Relaxed structures: InAl4AsSb4

In InAl4AsSb4, a fraction x of the Sb atoms was replaced by P. Every composition used one cell of 10 atoms with 4 of these sites, and the atoms and the lattice relaxed.

InAl4AsSb4 (Imm2), relaxed in HSE06 (VASP):
{"group": "Imm2", "cell": {"a": 4.357, "b": 21.677, "c": 6.149}, "sites": [["Al", "4d", 0, 0.0954, 0.994], ["Al", "4d", 0, 0.2976, 0.9935], ["As", "2a", 0, 0, 0.7753], ["In", "2b", 0, 0.5, 0.0261], ["Sb", "4d", 0, 0.1968, 0.7439], ["Sb", "4d", 0, 0.3978, 0.743]]}

InAl4AsSb3P (Cm), relaxed in PBEsol (VASP):
{"group": "Cm", "cell": {"a": 22.057, "b": 4.249, "c": 5.987, "beta": 105.49}, "sites": [["Al", "2a", 0.0953, 0, 0.0789], ["Al", "2a", 0.2023, 0.5, 0.685], ["Al", "2a", 0.3085, 0, 0.2876], ["Al", "2a", 0.4032, 0.5, 0.9363], ["As", "2a", 0.495, 0.5, 0.7746], ["In", "2a", 0.4903, 0, 0.509], ["P", "2a", 0.3983, 0, 0.1389], ["Sb", "2a", 0.0977, 0.5, 0.3418], ["Sb", "2a", 0.2016, 0, 0.9462], ["Sb", "2a", 0.3079, 0.5, 0.5517]]}

InAl4AsSb3P (Cm), relaxed in r2SCAN (VASP):
{"group": "Cm", "cell": {"a": 22.101, "b": 4.255, "c": 6.007, "beta": 105.5}, "sites": [["Al", "2a", 0.0969, 0, 0.065], ["Al", "2a", 0.1917, 0.5, 0.7128], ["Al", "2a", 0.2976, 0, 0.3145], ["Al", "2a", 0.4048, 0.5, 0.9208], ["As", "2a", 0.0049, 0, 0.2238], ["In", "2a", 0.0093, 0.5, 0.4906], ["P", "2a", 0.102, 0.5, 0.861], ["Sb", "2a", 0.1924, 0, 0.4489], ["Sb", "2a", 0.2986, 0.5, 0.0543], ["Sb", "2a", 0.4018, 0, 0.6583]]}

InAl4AsSb2P2 (Imm2), relaxed in PBEsol (VASP):
{"group": "Imm2", "cell": {"a": 4.145, "b": 20.771, "c": 5.857}, "sites": [["Al", "4d", 0, 0.0967, 0.9758], ["Al", "4d", 0, 0.3088, 0.03], ["As", "2a", 0, 0, 0.2172], ["In", "2b", 0, 0.5, 0.9904], ["P", "4d", 0, 0.4024, 0.2602], ["Sb", "4d", 0, 0.1973, 0.2553]]}

InAl4AsSb2P2 (Imm2), relaxed in r2SCAN (VASP):
{"group": "Imm2", "cell": {"a": 4.148, "b": 20.803, "c": 5.876}, "sites": [["Al", "4d", 0, 0.0966, 0.0238], ["Al", "4d", 0, 0.3084, 0.9701], ["As", "2a", 0, 0, 0.7842], ["In", "2b", 0, 0.5, 0.0097], ["P", "4d", 0, 0.4019, 0.74], ["Sb", "4d", 0, 0.1971, 0.7441]]}

InAl4AsSbP3 (Cm), relaxed in PBEsol (VASP):
{"group": "Cm", "cell": {"a": 21.035, "b": 4.043, "c": 5.723, "beta": 105.63}, "sites": [["Al", "2a", 0.0961, 0, 0.0821], ["Al", "2a", 0.2027, 0.5, 0.7462], ["Al", "2a", 0.3079, 0, 0.2947], ["Al", "2a", 0.3931, 0.5, 0.8774], ["As", "2a", 0.4949, 0.5, 0.212], ["In", "2a", 0.0008, 0.5, 0.5023], ["P", "2a", 0.1028, 0.5, 0.8652], ["P", "2a", 0.3038, 0.5, 0.0608], ["P", "2a", 0.3965, 0, 0.6523], ["Sb", "2a", 0.2014, 0, 0.4571]]}

InAl4AsSbP3 (Cm), relaxed in r2SCAN (VASP):
{"group": "Cm", "cell": {"a": 21.066, "b": 4.045, "c": 5.736, "beta": 105.63}, "sites": [["Al", "2a", 0.0962, 0, 0.082], ["Al", "2a", 0.2028, 0.5, 0.746], ["Al", "2a", 0.3077, 0, 0.295], ["Al", "2a", 0.3933, 0.5, 0.8785], ["As", "2a", 0.4952, 0.5, 0.211], ["In", "2a", 0.0007, 0.5, 0.5018], ["P", "2a", 0.1031, 0.5, 0.8656], ["P", "2a", 0.3039, 0.5, 0.0606], ["P", "2a", 0.3961, 0, 0.6521], ["Sb", "2a", 0.2012, 0, 0.4574]]}

InAl4AsP4 (Imm2), relaxed in HSE06 (VASP):
{"group": "Imm2", "cell": {"a": 3.945, "b": 19.818, "c": 5.583}, "sites": [["Al", "4d", 0, 0.1065, 0.9965], ["Al", "4d", 0, 0.2975, 0.999], ["As", "2a", 0, 0, 0.2162], ["In", "2b", 0, 0.5, 0.0132], ["P", "4d", 0, 0.2014, 0.256], ["P", "4d", 0, 0.3918, 0.2588]]}

InAl4AsP4 (Imm2), relaxed in PBEsol (VASP):
{"group": "Imm2", "cell": {"a": 3.946, "b": 19.806, "c": 5.577}, "sites": [["Al", "4d", 0, 0.1066, 0.0036], ["Al", "4d", 0, 0.2975, 0.0015], ["As", "2a", 0, 0, 0.7835], ["In", "2b", 0, 0.5, 0.9861], ["P", "4d", 0, 0.2015, 0.7438], ["P", "4d", 0, 0.3919, 0.7413]]}

InAl4AsP4 (Imm2), relaxed in r2SCAN (VASP):
{"group": "Imm2", "cell": {"a": 3.947, "b": 19.83, "c": 5.584}, "sites": [["Al", "4d", 0, 0.1065, 0.9965], ["Al", "4d", 0, 0.2974, 0.999], ["As", "2a", 0, 0, 0.2154], ["In", "2b", 0, 0.5, 0.0133], ["P", "4d", 0, 0.2014, 0.256], ["P", "4d", 0, 0.3917, 0.2591]]}
